Relaxed structures: CaSn2Br6

Sheets with different numbers of layers were taken from layered CaSn2Br6, stacked as in the bulk. Each sheet stands free in vacuum, and its atoms and in-plane lattice relaxed.

A sheet of CaSn2Br6 (C2/m), 1 layer, relaxed in rVV10:
9
Lattice="4.2952 0 0 -2.1476 11.2545 0 0 0 16.5214" pbc="T T F"
Br 2.148 6.312 6.538
Br 0 2.369 6.572
Br 0 10.044 6.676
Sn 2.148 3.734 8.228
Ca 0 0 8.261
Sn 0 7.52 8.293
Br 2.148 1.21 9.846
Br 2.148 8.885 9.95
Br 0 4.943 9.983

A sheet of CaSn2Br6 (C2/m), 1 layer, relaxed in r2SCAN+rVV10:
9
Lattice="4.2499 0 0 -2.1249 11.3944 0 0 0 16.5214" pbc="T T F"
Br 0 2.198 6.448
Br 2.125 6.701 6.768
Br 0 10.003 6.835
Sn 2.125 3.713 7.999
Ca 0 0 8.261
Sn 0 7.681 8.522
Br 2.125 1.391 9.687
Br 0 4.694 9.754
Br 2.125 9.196 10.074

A sheet of CaSn2Br6 (C2/m), 2 layers, relaxed in rVV10:
18
Lattice="4.3019 0 0 -2.151 11.3108 0 0 0 22.6762" pbc="T T F"
Br 0 2.315 6.492
Br 2.151 6.435 6.539
Br 0 10.081 6.705
Sn 2.151 3.741 8.103
Ca 0 0.01 8.264
Sn 0 7.572 8.32
Br 2.151 1.289 9.797
Br 0 4.889 9.874
Br 2.151 8.964 9.968
Br 2.151 6.202 12.709
Br 0 10.277 12.802
Br 0 2.567 12.879
Ca 2.151 3.845 14.412
Sn 0 7.595 14.356
Sn 0 0.114 14.573
Br 0 5.086 15.971
Br 2.151 8.732 16.138
Br 2.151 1.541 16.184

A sheet of CaSn2Br6 (C2/m), 3 layers, relaxed in rVV10:
27
Lattice="4.3033 0 0 -2.1516 11.3142 0 0 0 28.831" pbc="T T F"
Br 0 2.322 6.477
Br 2.152 6.418 6.496
Br 0 10.096 6.674
Sn 2.152 3.745 8.087
Ca 0 0.01 8.242
Sn 0 7.571 8.269
Br 2.152 1.287 9.779
Br 0 4.91 9.849
Br 2.152 8.951 9.927
Br 2.152 6.191 12.682
Br 0 10.28 12.755
Br 0 2.598 12.868
Sn 0 7.598 14.308
Ca 2.152 3.857 14.416
Sn 0 0.116 14.524
Br 0 5.116 15.963
Br 2.152 1.523 16.149
Br 2.152 8.748 16.076
Br 0 10.076 18.904
Br 0 2.803 18.982
Br 2.152 6.427 19.052
Sn 0 0.143 20.562
Ca 0 7.703 20.589
Sn 2.152 3.969 20.744
Br 2.152 8.931 22.157
Br 2.152 1.296 22.335
Br 0 5.392 22.354
